Ti2Ru4NiAl3 (P4mm)

Ti2Ru4NiAl3 was derived from Ti2Ru4IrAl3 (P4mm; itself made from RuAl by substitution) by replacing Ir by Ni.

We optimised the atoms and lattice with plane-wave PBEsol in GPAW, keeping the symmetry. For comparison we relaxed it with the machine-learned potential PET-OMat-S.

Computing times, on virtual CPUs of a shared server
Method | k-points | One run
PBEsol (GPAW) | 11×11×2 | 2 min on 8 CPUs
LAK (VASP) | 11×11×2 | not given
PET-OMat-S | n/a | under 1 s on 1 CPU
One run is the wall time to compute the 10-atom cell from scratch, at fixed geometry with those k-points, plus any analysis of its bands, orbitals and charges, which differs between methods.

The density of states is a broadened average over interpolated bands, and can be 20% or more from the value at the Fermi level itself. The properties listed below are for a state with no moment on Ni. A review of the runs doubts the density of states, as the k-mesh, or the interpolation on it, may be too coarse.

data_Ti2Ru4NiAl3
_symmetry_space_group_name_H-M 'P4mm'
_symmetry_Int_Tables_number 99
_cell_length_a 3.021
_cell_length_b 3.021
_cell_length_c 14.69
_cell_angle_alpha 90
_cell_angle_beta 90
_cell_angle_gamma 90
loop_
_atom_site_label
_atom_site_fract_x
_atom_site_fract_y
_atom_site_fract_z
Al1 0 0 0.2007
Al2 0 0 0.6002
Al3 0 0 0.7954
Ti1 0 0 0.9984
Ti2 0 0 0.4022
Ru1 0.5 0.5 0.1025
Ru2 0.5 0.5 0.3074
Ru3 0.5 0.5 0.6943
Ru4 0.5 0.5 0.8966
Ni1 0.5 0.5 0.5023

Formation energy (eV/atom): PBEsol gives −0.688, PET-OMat-S gives −0.700
Volume per atom (Å³): PBEsol gives 13.41, PET-OMat-S gives 13.79
Bulk modulus (GPa): PET-OMat-S gives 189
Density of states at E_F (states/eV per atom): PBEsol gives 0.48

It has no band gap in PBEsol.

At 0 K, PET-OMat-S finds no imaginary vibration in a supercell of 40 atoms.